Relaxed structures from a DFT study of Sc on Si's site in SiO2 (P3221)

They can include metastable forms and reference structures, such as a clean host or a free molecule. Learned potentials proposed many of the starting structures, and made any amorphous part.

A periodic cell (O48ScSi23, charge -1), relaxed in r2SCAN:
72
Lattice="-4.9196 -8.521 0 -9.8392 0 0 0 0 -10.8317" pbc="T T T"
Si -13.415 -6.218 -10.821
Si -6.129 -1.988 -10.792
O -11.911 -5.97 -10.297
O -9.517 -1.92 -10.297
O -7.005 -5.962 -10.181
O -4.664 -1.721 -10.168
O -9.447 -6.736 -9.687
O -7.112 -2.574 -9.653
O -2.194 -2.525 -9.749
O -4.546 -6.632 -9.596
Si -10.963 -6.62 -9.132
Si -8.623 -2.469 -9.053
Si -6.016 -6.404 -8.967
Si -3.615 -2.223 -9.048
O -11.495 -8.051 -8.737
O -9.153 -3.935 -8.578
O -6.517 -7.801 -8.34
O -4.128 -3.576 -8.343
O -3.453 -1.086 -7.923
O -10.973 -5.605 -7.849
O -6.024 -5.255 -7.825
O -8.79 -1.518 -7.806
Si -10.031 -4.416 -7.3
Si -7.429 -8.516 -7.218
Si -5.109 -4.092 -7.16
Sc -7.719 -0.007 -7.214
O -13.731 -7.02 -6.638
O -10.934 -3.242 -6.639
O -6.035 -2.896 -6.601
O -8.377 -7.432 -6.507
O -9.056 -4.938 -6.116
O -1.588 -0.703 -6.099
O -4.231 -4.592 -5.891
O -6.557 -0.455 -5.697
Si -10.922 -2.106 -5.484
Si -8.541 -6.281 -5.397
Si -3.714 -6.057 -5.401
Si -6.027 -1.889 -5.31
O -9.452 -1.882 -4.853
O -12.039 -5.961 -4.81
O -4.511 -1.783 -4.753
O -7.12 -5.966 -4.701
O -9.585 -6.774 -4.269
O -2.068 -2.56 -4.272
O -4.609 -6.586 -4.151
O -6.979 -2.545 -4.15
Si -11.056 -6.516 -3.657
Si -6.087 -6.447 -3.557
Si -8.482 -2.293 -3.625
Si -3.518 -2.299 -3.607
O -6.548 -7.876 -2.97
O -9.02 -3.666 -2.974
O -11.587 -7.855 -2.938
O -4.094 -3.648 -2.936
O -10.94 -5.398 -2.492
O -8.527 -1.125 -2.498
O -6.054 -5.352 -2.371
O -3.439 -1.168 -2.447
Si -12.525 -8.513 -1.804
Si -7.464 -8.516 -1.806
Si -9.991 -4.28 -1.842
Si -5.064 -4.224 -1.779
O -8.381 -7.362 -1.16
O -10.968 -3.14 -1.247
O -13.458 -7.384 -1.118
O -5.994 -3.08 -1.147
O -9.039 -4.882 -0.684
O -6.676 -0.643 -0.658
O -4.115 -4.843 -0.632
O -1.61 -0.616 -0.646
Si -10.996 -2.048 -0.059
Si -8.457 -6.225 -0.006

A periodic cell (O48ScSi23, charge +1), relaxed in r2SCAN:
72
Lattice="-4.9196 -8.521 0 -9.8392 0 0 0 0 -10.8317" pbc="T T T"
Si -10.824 -2 -10.632
O -11.912 -5.636 -10.259
O -4.534 -1.802 -10.291
O -7.056 -6.24 -10.177
O -9.581 -6.829 -9.717
O -4.467 -6.653 -9.672
O -9.457 -1.625 -9.685
O -6.94 -2.524 -9.584
O -2.086 -2.502 -9.571
Si -11.046 -6.472 -9.135
Si -5.975 -6.454 -9.055
Si -3.571 -2.148 -9.04
O -11.901 -7.782 -8.83
Si -8.334 -2.519 -8.845
O -8.952 -3.91 -8.399
O -6.182 -7.881 -8.263
O -4.148 -3.382 -8.192
Sc -13.629 -8.163 -8.09
O -3.477 -0.838 -8.102
O -5.898 -5.307 -7.962
O -10.881 -5.537 -7.813
O -8.154 -1.61 -7.372
Si -7.403 -8.427 -7.262
Si -9.957 -4.383 -7.186
Si -5.016 -4.234 -7.138
O -6.887 -1.045 -6.83
O -8.265 -7.218 -6.663
O -10.801 -3.109 -6.672
O -13.645 -7.333 -6.419
O -6.162 -3.405 -6.385
O -1.716 -0.684 -6.1
O -4.04 -4.814 -6.012
O -9.048 -4.864 -5.948
Si -6.298 -2.05 -5.56
Si -1.307 -2.102 -5.454
Si -8.443 -6.244 -5.374
Si -3.6 -6.207 -5.307
O -4.886 -1.577 -4.904
O -11.922 -6.04 -4.771
O -6.997 -6.038 -4.707
O -2.526 -2.69 -4.593
O -9.905 -1.794 -4.497
O -7.34 -2.188 -4.382
O -9.464 -6.825 -4.263
O -4.521 -6.579 -4.025
Si -3.847 -2.238 -3.794
Si -10.911 -6.505 -3.603
Si -6.04 -6.527 -3.498
Si -8.687 -2.14 -3.521
O -4.501 -3.56 -3.133
O -6.502 -7.961 -2.926
O -11.44 -7.876 -2.928
O -8.903 -3.592 -2.868
O -3.43 -1.251 -2.577
O -10.818 -5.336 -2.469
O -8.53 -1.012 -2.375
O -6.133 -5.451 -2.291
Si -12.414 -8.446 -1.778
Si -5.219 -4.209 -1.837
Si -2.511 -0.155 -1.817
Si -9.81 -4.299 -1.742
O -6.142 -3.086 -1.15
O -8.438 -7.621 -1.126
O -13.259 -7.231 -1.135
O -10.545 -3.152 -0.875
O -8.862 -5.056 -0.7
O -4.167 -4.728 -0.706
O -1.542 -0.725 -0.623
O -6.614 -0.596 -0.597
Si -3.494 -6.039 -0.067
Si -8.51 -6.457 -0.022
Si -6.04 -1.968 0

A periodic cell (O48ScSi23, charge +1, atomic moments summing to 1.7 μB), relaxed in r2SCAN:
72
Lattice="-4.9196 -8.521 0 -9.8392 0 0 0 0 -10.8317" pbc="T T T"
Si -8.509 -6.391 -10.822
Si -10.866 -1.986 -10.791
Si -6.108 -1.978 -10.81
O -11.935 -5.836 -10.253
O -4.63 -1.761 -10.211
O -7.056 -6.21 -10.124
O -9.492 -1.677 -9.934
O -9.553 -6.848 -9.684
O -2.13 -2.518 -9.749
O -4.481 -6.709 -9.6
O -7.05 -2.606 -9.642
Si -11.023 -6.558 -9.097
Si -3.557 -2.189 -9.087
Si -5.99 -6.446 -8.983
Si -8.484 -2.53 -8.935
O -11.816 -7.917 -8.731
O -9.111 -3.953 -8.531
O -4.023 -3.516 -8.302
O -6.184 -7.872 -8.182
O -3.411 -0.945 -8.065
Sc -13.649 -8.231 -8.013
O -5.927 -5.267 -7.909
O -10.946 -5.605 -7.791
O -8.45 -1.63 -7.568
Si -7.394 -8.488 -7.212
Si -10.016 -4.405 -7.246
Si -4.998 -4.149 -7.192
O -10.91 -3.185 -6.68
O -8.287 -7.291 -6.635
O -6.013 -3.034 -6.625
O -13.628 -7.238 -6.4
O -6.674 -0.559 -6.335
O -9.05 -4.88 -6.043
O -4.146 -4.723 -5.954
O -1.696 -0.725 -6.042
Si -6.11 -1.915 -5.486
Si -8.478 -6.245 -5.408
Si -11.063 -2.149 -5.445
Si -3.642 -6.111 -5.274
O -4.686 -1.624 -4.785
O -11.966 -5.971 -4.74
O -7.046 -5.975 -4.724
O -9.695 -1.873 -4.665
O -2.322 -2.697 -4.405
O -9.517 -6.82 -4.308
O -7.152 -2.299 -4.345
O -4.571 -6.543 -4.025
Si -3.695 -2.294 -3.668
Si -10.941 -6.501 -3.606
Si -8.57 -2.221 -3.583
Si -6.094 -6.473 -3.514
O -6.574 -7.914 -2.979
O -4.328 -3.638 -3.035
O -11.483 -7.868 -2.93
O -8.85 -3.657 -2.912
O -10.798 -5.368 -2.459
O -3.423 -1.252 -2.464
O -8.502 -1.068 -2.45
O -6.158 -5.405 -2.3
Si -12.459 -8.475 -1.793
Si -9.81 -4.289 -1.779
Si -5.19 -4.22 -1.798
Si -2.533 -0.078 -1.813
O -13.365 -7.294 -1.15
O -6.089 -3.043 -1.185
O -8.441 -7.514 -1.14
O -10.652 -3.1 -1.092
O -1.534 -0.622 -0.652
O -8.918 -4.98 -0.631
O -4.22 -4.797 -0.621
O -6.679 -0.597 -0.581
Si -3.555 -6.135 -0.04

A periodic cell (O48ScSi23, charge +3), relaxed in r2SCAN:
72
Lattice="-4.9196 -8.521 0 -9.8392 0 0 0 0 -10.8317" pbc="T T T"
Si -1.429 -1.926 -10.796
O -9.715 -1.993 -10.313
O -4.854 -1.722 -10.208
O -12.161 -5.894 -10.112
O -7.134 -5.789 -10.139
O -9.632 -6.684 -10.041
Si -8.761 -3.206 -9.895
O -7.244 -2.761 -9.901
O -4.746 -6.851 -9.822
O -2.363 -2.21 -9.513
Si -11.044 -6.651 -9.282
Si -6.121 -6.505 -9.083
Si -3.888 -2.141 -9.009
O -11.339 -8.139 -8.761
O -9.203 -3.959 -8.57
O -6.823 -7.856 -8.53
O -4.3 -3.504 -8.291
O -3.937 -0.917 -7.853
O -10.727 -5.908 -7.78
O -5.919 -5.535 -7.816
Si -9.978 -4.509 -7.268
Si -2.634 -0.041 -7.307
Si -5.037 -4.37 -7.155
Sc -10.515 -8.053 -7.067
O -10.996 -3.429 -6.653
O -8.479 -7.484 -6.441
O -12.697 -7.438 -6.393
O -1.636 -0.862 -6.394
O -6.038 -3.413 -6.315
O -3.889 -5.008 -6.199
O -8.924 -4.941 -6.124
O -8.061 -0.254 -5.986
O -6.669 -0.805 -5.86
Si -11.035 -2.2 -5.585
Si -13.181 -6.191 -5.282
Si -8.382 -6.23 -5.335
Si -6.181 -2.302 -5.184
O -6.877 -6.076 -4.855
O -9.577 -1.976 -4.945
O -4.735 -1.779 -4.727
O -11.811 -5.794 -4.541
O -2.225 -2.448 -4.379
O -4.431 -6.818 -4.305
O -9.408 -6.683 -4.172
O -7.225 -2.684 -4.061
Si -5.887 -6.547 -3.649
Si -8.712 -2.218 -3.61
Si -3.608 -2.176 -3.608
Si -10.839 -6.489 -3.429
O -11.437 -7.909 -2.977
O -6.421 -7.926 -3.024
O -4.033 -3.569 -2.927
O -9.347 -3.454 -2.801
O -8.63 -0.926 -2.662
O -5.877 -5.387 -2.541
O -3.538 -0.962 -2.542
O -10.736 -5.545 -2.111
Si -12.548 -8.433 -1.903
Si -7.482 -8.37 -1.896
Si -5.057 -4.188 -1.842
Si -10.215 -4.109 -1.652
O -8.269 -7.017 -1.394
O -6.069 -3.032 -1.36
O -13.366 -7.173 -1.315
O -11.352 -3.167 -1.034
O -6.879 -0.643 -0.677
O -4.262 -4.757 -0.557
O -1.795 -0.512 -0.629
O -9.061 -4.435 -0.372
Si -3.724 -6.188 -0.052
Si -8.479 -6.078 -0.114
Si -6.247 -2.009 -0.127

A periodic cell (O48ScSi23, atomic moments summing to 0.8 μB), relaxed in r2SCAN:
72
Lattice="-4.9196 -8.521 0 -9.8392 0 0 0 0 -10.8317" pbc="T T T"
Si -13.421 -6.225 -10.827
Si -6.114 -1.981 -10.807
O -11.907 -6 -10.298
O -9.514 -1.971 -10.34
O -6.967 -5.965 -10.197
O -4.652 -1.714 -10.179
O -9.413 -6.686 -9.677
O -2.185 -2.541 -9.734
O -4.515 -6.652 -9.574
O -7.091 -2.55 -9.644
Si -10.92 -6.559 -9.137
Si -8.614 -2.484 -9.1
Si -3.612 -2.222 -9.051
Si -6.002 -6.422 -8.973
O -11.446 -8.01 -8.705
O -9.103 -3.912 -8.51
O -6.502 -7.821 -8.349
O -4.138 -3.571 -8.35
O -10.973 -5.56 -7.852
O -8.841 -1.448 -7.905
O -3.466 -1.081 -7.927
O -6.011 -5.284 -7.82
Si -10.028 -4.387 -7.259
Sc -12.665 -8.507 -7.231
Si -7.44 -8.506 -7.228
Si -5.106 -4.11 -7.175
O -8.389 -7.4 -6.551
O -13.735 -7.031 -6.569
O -10.937 -3.205 -6.635
O -6.053 -2.931 -6.6
O -9.087 -4.931 -6.067
O -1.614 -0.678 -6.086
O -4.211 -4.589 -5.905
O -6.538 -0.483 -5.757
Si -10.942 -2.077 -5.471
Si -8.547 -6.292 -5.395
Si -3.703 -6.024 -5.346
Si -6.011 -1.931 -5.315
O -9.456 -1.842 -4.871
O -12.026 -5.948 -4.783
O -4.511 -1.795 -4.758
O -7.124 -5.98 -4.703
O -9.588 -6.825 -4.282
O -2.069 -2.552 -4.256
O -7.007 -2.496 -4.162
O -4.613 -6.576 -4.128
Si -11.041 -6.543 -3.641
Si -8.519 -2.282 -3.625
Si -3.522 -2.303 -3.594
Si -6.106 -6.456 -3.544
O -11.615 -7.894 -2.973
O -6.551 -7.89 -2.965
O -9.055 -3.668 -3.008
O -4.106 -3.659 -2.943
O -10.9 -5.459 -2.453
O -8.552 -1.14 -2.477
O -6.067 -5.356 -2.365
O -3.463 -1.168 -2.441
Si -9.981 -4.294 -1.842
Si -5.07 -4.23 -1.776
Si -7.619 -0.002 -1.807
Si -2.554 -0.004 -1.802
O -10.991 -3.179 -1.25
O -8.381 -7.362 -1.156
O -5.999 -3.079 -1.153
O -13.461 -7.382 -1.127
O -8.997 -4.854 -0.686
O -6.682 -0.632 -0.65
O -4.122 -4.846 -0.623
O -1.621 -0.638 -0.646
Si -11.016 -2.076 -0.074
Si -8.423 -6.209 -0.021

A periodic cell (O48ScSi23, charge +2, atomic moments summing to 0.8 μB), relaxed in r2SCAN:
72
Lattice="-4.9196 -8.521 0 -9.8392 0 0 0 0 -10.8317" pbc="T T T"
Si -1.467 -1.857 -10.817
O -9.747 -1.855 -10.346
O -7.242 -5.654 -10.096
O -4.818 -1.892 -10.103
O -9.74 -6.578 -9.953
O -12.264 -5.936 -10.032
O -4.892 -6.788 -9.868
Si -8.815 -3.079 -9.895
O -7.293 -2.675 -9.934
O -2.317 -2.334 -9.53
Si -11.119 -6.559 -9.09
Si -6.232 -6.417 -9.08
Si -3.809 -2.287 -8.931
O -11.371 -8.038 -8.553
O -6.986 -7.749 -8.547
O -9.215 -3.762 -8.533
O -4.169 -3.62 -8.139
O -10.882 -5.599 -7.789
O -5.987 -5.465 -7.808
O -3.843 -1.054 -7.814
Si -7.624 -8.499 -7.296
Si -10.004 -4.362 -7.249
Si -4.795 -4.665 -7.087
Sc -5.749 -0.236 -6.941
O -6.49 -1.976 -6.734
O -13.34 -8.459 -6.629
O -3.624 -5.684 -6.638
O -10.916 -3.237 -6.544
O -8.687 -7.562 -6.432
O -1.574 -0.655 -6.404
O -8.921 -4.925 -6.175
O -12.393 -7.899 -5.786
O -5.31 -4.043 -5.688
Si -1.161 -1.969 -5.54
Si -8.493 -6.262 -5.397
Si -6.038 -2.64 -5.359
Si -13.095 -6.412 -5.276
O -6.967 -6.249 -4.936
O -9.57 -1.715 -4.845
O -4.884 -1.616 -4.747
O -11.876 -5.734 -4.481
O -2.295 -2.188 -4.424
O -4.479 -6.803 -4.343
O -7.214 -2.788 -4.273
O -9.444 -6.565 -4.134
Si -5.932 -6.493 -3.714
Si -8.593 -2.221 -3.663
Si -3.696 -1.964 -3.662
Si -10.858 -6.388 -3.385
O -11.415 -7.817 -2.931
O -6.395 -7.786 -2.872
O -9.307 -3.456 -2.887
O -4.023 -3.36 -2.927
O -5.887 -5.214 -2.748
O -8.385 -1.05 -2.583
O -3.623 -0.74 -2.603
O -10.772 -5.434 -2.074
Si -5.033 -4.123 -1.928
Si -12.427 -8.452 -1.833
Si -7.554 -8.233 -1.849
Si -10.203 -3.992 -1.694
O -8.351 -6.894 -1.332
O -6.058 -3.027 -1.337
O -13.375 -7.298 -1.233
O -11.333 -2.998 -1.155
O -4.234 -4.823 -0.71
O -6.648 -0.578 -0.63
O -1.97 -0.449 -0.562
O -9.132 -4.33 -0.351
Si -3.763 -6.222 -0.05
Si -6.193 -2.018 -0.09
Si -8.6 -5.984 -0.034

A periodic cell (O108ScSi53, charge -1), relaxed in r2SCAN:
162
Lattice="7.3794 -4.2605 -10.8317 0 8.521 -10.8317 7.3794 4.2605 10.8317" pbc="T T T"
O 8.405 5.733 -17.418
O 5.764 3.586 -16.919
Si 6.3 2.195 -16.306
O 7.767 2.417 -15.671
O 7.708 6.211 -14.918
Si 8.736 1.959 -14.455
Si 11.096 6.307 -14.491
Si 6.212 6.34 -14.361
O 8.139 0.614 -13.794
O 5.719 4.93 -13.757
O 10.592 4.938 -13.81
O 8.754 3.123 -13.326
O 11.179 7.422 -13.312
O 6.196 7.46 -13.194
Si 9.671 4.277 -12.669
Si 7.196 0 -12.64
Si 4.779 4.266 -12.625
O 6.255 1.139 -11.989
O 3.803 5.364 -11.972
O 8.726 5.396 -11.991
O 8.135 -0.615 -11.484
O 10.612 3.647 -11.51
O 5.719 3.652 -11.463
O 3.208 7.845 -11.468
O 8.15 7.914 -11.465
O 13.096 7.85 -11.527
Si 6.221 2.261 -10.826
Si 3.714 6.475 -10.791
Si 8.665 6.521 -10.835
O 7.694 2.47 -10.209
O 5.179 6.716 -10.158
O 10.125 6.763 -10.191
O 10.156 1.757 -9.705
O 7.66 6.011 -9.679
O 12.598 5.993 -9.725
O 7.767 -2.422 -9.611
O 5.219 1.797 -9.649
O 2.721 5.928 -9.644
Si 1.2 6.062 -9.084
Si 11.163 6.272 -9.055
Si 6.3 -2.199 -8.975
Si 3.764 2.033 -8.996
Si 8.707 1.997 -9.042
Si 6.211 6.25 -9.009
O 3.272 9.08 -8.685
O 10.653 4.896 -8.391
O 8.198 9.143 -8.39
O 13.146 9.192 -8.362
O 8.194 0.638 -8.35
O 5.714 4.875 -8.332
O 8.769 3.143 -7.905
O 1.029 7.043 -7.86
O 6.325 7.383 -7.867
O 11.274 7.407 -7.912
O 6.303 -1.063 -7.822
O 3.824 3.146 -7.828
Si 7.212 0.105 -7.175
Si 4.733 4.312 -7.173
Si 9.713 4.265 -7.243
Sc 2.114 8.52 -7.224
Si 7.259 8.52 -7.223
Si 12.22 8.521 -7.224
O 6.242 1.294 -6.661
O 11.204 1.114 -6.622
O 13.681 5.321 -6.628
O 8.785 5.409 -6.593
O 3.794 5.471 -6.578
O 6.325 9.657 -6.58
O 11.277 9.636 -6.536
O 3.273 -0.636 -6.057
O 0.814 3.621 -6.102
O 10.639 3.621 -6.089
O 8.198 7.897 -6.056
O 5.638 3.719 -5.966
O 8.061 -0.341 -5.871
O 3.274 7.96 -5.764
Si 11.143 2.227 -5.453
Si 3.786 -2.011 -5.393
Si 8.582 -1.804 -5.365
Si 1.327 2.263 -5.408
Si 6.195 2.315 -5.405
Si 8.746 6.52 -5.421
Si 3.796 6.537 -5.338
O 10.104 -1.673 -4.81
O 7.657 2.533 -4.759
O 12.598 2.463 -4.8
O 5.324 6.64 -4.802
O 10.223 6.749 -4.812
O 5.221 -1.73 -4.722
O 2.776 2.502 -4.745
O 5.223 1.728 -4.251
O 10.125 1.744 -4.294
O 12.678 5.988 -4.281
O 5.183 10.327 -4.289
O 10.126 10.279 -4.257
O 2.845 5.91 -4.16
O 7.791 5.989 -4.23
Si 3.778 1.984 -3.583
Si 8.681 2.002 -3.625
Si 13.6 2.001 -3.623
Si 6.305 6.175 -3.629
Si 11.22 6.242 -3.639
Si 8.666 10.521 -3.615
O 8.158 0.629 -2.959
O 13.1 0.61 -2.986
O 5.782 4.794 -2.987
O 10.677 4.874 -2.976
O 8.149 9.129 -2.983
O 3.234 0.61 -2.94
O 8.808 3.117 -2.457
O 13.633 3.125 -2.462
O 6.331 7.289 -2.461
O 11.276 7.365 -2.479
O 8.725 11.646 -2.459
O 3.88 3.095 -2.413
Si 2.291 -0.016 -1.781
Si 7.215 0.045 -1.782
Si 12.157 -0.004 -1.826
Si 4.817 4.26 -1.808
Si 9.741 4.26 -1.808
Si 7.215 8.476 -1.835
O 6.196 9.581 -1.251
O 6.332 1.234 -1.158
O 3.879 5.425 -1.206
O 8.807 5.403 -1.161
O 1.373 1.139 -1.128
O 11.275 1.157 -1.14
O 8.158 7.891 -0.658
O 10.673 3.645 -0.636
O 5.778 3.726 -0.626
Si 6.209 10.703 -0.087
Si 1.355 2.299 0.005
Si 6.304 2.345 0.013
Si 11.218 2.277 0.024
Si 3.777 6.535 -0.036
Si 8.681 6.518 0.007
O 2.844 2.607 0.541
O 7.705 10.836 0.472
O 7.791 2.53 0.613
O 5.223 6.791 0.632
O 12.677 2.53 0.665
O 10.125 6.775 0.676
O 7.657 5.986 1.142
O 10.223 1.768 1.197
O 5.323 1.876 1.185
Si 3.795 1.981 1.72
Si 8.746 1.999 1.805
Si 6.194 6.203 1.787
O 8.056 8.859 2.25
O 5.637 4.799 2.346
O 10.64 4.899 2.472
O 3.793 3.049 2.959
O 8.785 3.112 2.975
O 6.241 7.223 3.044
Si 4.733 4.208 3.554
Si 9.714 4.255 3.626
Si 7.21 8.414 3.556
O 8.769 5.376 4.288
O 5.714 3.644 4.713
Si 6.212 2.27 5.392
O 7.662 2.509 6.059
O 7.694 6.053 6.593

A periodic cell (O108ScSi53, charge +1), relaxed in r2SCAN:
162
Lattice="7.3794 -4.2605 -10.8317 0 8.521 -10.8317 7.3794 4.2605 10.8317" pbc="T T T"
O 5.994 4.879 -19.084
Sc 8.607 4.617 -18.898
O 8.568 5.561 -17.292
O 5.642 3.584 -16.88
O 7.457 2.49 -15.44
O 7.696 6.149 -14.909
Si 8.575 1.973 -14.411
Si 11.163 6.23 -14.392
Si 6.198 6.288 -14.351
O 8.172 0.536 -13.8
O 10.576 4.839 -13.819
O 5.693 4.858 -13.795
O 8.757 3.05 -13.229
O 11.382 7.227 -13.129
O 6.179 7.372 -13.149
Si 7.125 -0.025 -12.708
Si 4.77 4.2 -12.647
Si 9.661 4.243 -12.625
O 6.241 1.192 -12.143
O 3.792 5.332 -12.028
O 8.709 5.382 -11.994
O 3.183 7.803 -11.464
O 7.927 -0.656 -11.449
O 5.682 3.636 -11.435
O 10.611 3.682 -11.442
O 8.149 7.883 -11.435
O 13.284 7.929 -11.345
Si 8.706 -1.916 -10.86
Si 6.205 2.211 -10.886
Si 3.795 6.447 -10.866
Si 11.115 2.293 -10.798
Si 8.68 6.492 -10.818
O 7.656 2.415 -10.217
O 5.249 6.701 -10.237
O 10.165 6.69 -10.212
O 5.203 1.595 -9.779
O 2.847 5.873 -9.653
O 7.779 -2.473 -9.568
O 10.139 1.819 -9.607
O 7.704 5.997 -9.625
O 12.653 6.031 -9.585
Si 3.769 1.859 -9.095
Si 6.26 -2.19 -8.965
Si 8.662 2.037 -9.009
Si 6.222 6.223 -9.034
Si 11.161 6.292 -9.01
Si 1.484 5.963 -8.868
O 2.93 9.235 -8.854
O 8.038 9.143 -8.514
O 5.669 4.849 -8.399
O 8.176 0.677 -8.295
O 10.663 4.974 -8.238
O 11.239 7.548 -7.989
O 3.948 2.928 -7.901
O 8.697 3.226 -7.918
O 6.237 7.35 -7.874
O 6.344 -1.095 -7.809
O 1.65 6.865 -7.391
Si 7.167 8.538 -7.297
Si 4.821 4.107 -7.249
Si 9.655 4.287 -7.17
Si 12.204 8.568 -7.22
Si 7.251 0.063 -7.127
O 2.895 7.433 -6.784
O 13.749 5.412 -6.651
O 11.121 1.094 -6.644
O 6.242 9.674 -6.628
O 11.335 9.783 -6.64
O 6.226 1.14 -6.524
O 3.746 5.074 -6.543
O 8.704 5.407 -6.51
O 8.177 7.97 -6.17
O 5.813 3.635 -6.073
O 3.246 -0.57 -6.041
O 0.727 3.589 -5.989
O 10.544 3.57 -6.024
O 8.167 -0.47 -5.913
Si 3.555 6.354 -5.613
Si 3.795 -1.947 -5.411
Si 1.298 2.197 -5.398
Si 11.102 2.171 -5.441
Si 6.253 2.262 -5.361
Si 13.495 6.438 -5.42
Si 8.558 6.593 -5.424
Si 8.662 -1.882 -5.281
O 4.912 6.944 -4.949
O 12.595 2.346 -4.846
O 2.761 2.438 -4.778
O 5.226 -1.724 -4.711
O 10.145 -1.685 -4.661
O 7.729 2.439 -4.746
O 9.958 6.807 -4.66
O 12.387 5.846 -4.423
O 2.551 6.047 -4.418
O 7.396 6.218 -4.372
O 5.208 10.226 -4.271
O 10.127 10.28 -4.312
O 10.166 1.641 -4.233
O 5.244 1.835 -4.179
Si 5.946 6.504 -3.734
Si 8.673 10.538 -3.654
Si 8.704 1.86 -3.593
Si 13.582 1.915 -3.643
Si 3.762 2.022 -3.581
Si 11.027 6.189 -3.625
O 5.43 5.126 -3.073
O 8.145 0.473 -2.99
O 10.492 4.811 -2.992
O 8.172 9.162 -2.979
O 3.284 0.641 -2.899
O 13.126 0.551 -2.911
O 6.098 7.638 -2.569
O 13.578 3.106 -2.544
O 3.765 3.182 -2.459
O 8.746 11.678 -2.503
O 8.781 2.923 -2.379
O 11.279 7.268 -2.448
Si 4.687 4.359 -1.856
Si 2.313 -0.009 -1.792
Si 7.206 -0.027 -1.767
Si 9.674 4.122 -1.787
Si 7.241 8.53 -1.824
Si 12.272 -0.09 -1.702
O 6.356 1.209 -1.189
O 11.285 1.01 -1.062
O 1.401 1.134 -1.087
O 8.705 5.185 -1.077
O 3.735 5.42 -1.112
O 6.628 9.726 -0.919
O 5.759 3.742 -0.811
O 8.142 7.687 -0.795
O 10.72 3.56 -0.689
Si 6.239 2.378 -0.085
Si 11.154 2.19 0.026
Si 8.652 6.384 -0.006
Si 6.385 10.83 0.217
O 2.756 2.824 0.521
O 7.669 2.629 0.628
O 10.112 6.681 0.626
O 5.217 6.76 0.637
O 12.605 2.429 0.719
O 5.175 1.888 1.03
O 10.103 1.76 1.167
O 7.652 5.989 1.199
O 7.758 11.151 1.154
Si 3.697 2.08 1.643
Si 8.629 2.02 1.778
Si 6.178 6.2 1.811
O 5.631 4.808 2.406
O 10.581 4.752 2.375
O 8.192 8.858 2.418
O 3.787 3.025 2.957
O 8.725 3.046 3.028
O 6.22 7.282 3.023
Si 4.694 4.2 3.582
Si 9.667 4.224 3.602
Si 7.193 8.397 3.64
O 8.745 5.399 4.213
O 5.628 3.633 4.777
Si 6.184 2.249 5.39
O 7.649 2.496 6.024
O 7.686 5.936 6.599
